Relaxed structures: ScPtSb

One point defect at a time was put into ScPtSb: Sc-on-Sb antisite; Pt vacancy. The perfect cell has 24 atoms. Its lattice was held, and the atoms relaxed.

A neutral Sc-on-Sb antisite in ScPtSb (F-43m), 24-atom cell, spin-polarized, relaxed in r2SCAN (VASP):
{"group": "F-43m", "cell": {"a": 12.713}, "sites": [["Pt", "16e", 0.1221, 0.1221, 0.8779], ["Pt", "16e", 0.1256, 0.1256, 0.3744], ["Sb", "4b", 0, 0, 0.5], ["Sb", "24g", 0.0004, 0.25, 0.75], ["Sc", "4a", 0, 0, 0], ["Sc", "4c", 0.25, 0.25, 0.25], ["Sc", "4d", 0.25, 0.25, 0.75], ["Sc", "24f", 0, 0, 0.2528]]}

A neutral Sc-on-Sb antisite in ScPtSb (F-43m), 24-atom cell, spin-polarized, relaxed in PBEsol (VASP):
{"group": "F-43m", "cell": {"a": 12.625}, "sites": [["Pt", "16e", 0.1221, 0.1221, 0.8779], ["Pt", "16e", 0.1256, 0.1256, 0.3744], ["Sb", "4b", 0, 0, 0.5], ["Sb", "24g", 0.0003, 0.25, 0.75], ["Sc", "4a", 0, 0, 0], ["Sc", "4c", 0.25, 0.25, 0.25], ["Sc", "4d", 0.25, 0.25, 0.75], ["Sc", "24f", 0, 0, 0.2527]]}

A neutral Pt vacancy in ScPtSb (F-43m), 24-atom cell, relaxed in r2SCAN (VASP):
{"group": "F-43m", "cell": {"a": 12.713}, "sites": [["Pt", "4b", 0, 0, 0.5], ["Pt", "24g", 0.0026, 0.25, 0.75], ["Sb", "16e", 0.1237, 0.1237, 0.1237], ["Sb", "16e", 0.1253, 0.1253, 0.6253], ["Sc", "16e", 0.1196, 0.1196, 0.8804], ["Sc", "16e", 0.1254, 0.1254, 0.3746]]}

A neutral Pt vacancy in ScPtSb (F-43m), 24-atom cell, relaxed in PBEsol (VASP):
{"group": "F-43m", "cell": {"a": 12.625}, "sites": [["Pt", "4b", 0, 0, 0.5], ["Pt", "24g", 0.0022, 0.25, 0.75], ["Sb", "16e", 0.1235, 0.1235, 0.1235], ["Sb", "16e", 0.1254, 0.1254, 0.6254], ["Sc", "16e", 0.1194, 0.1194, 0.8806], ["Sc", "16e", 0.1254, 0.1254, 0.3746]]}
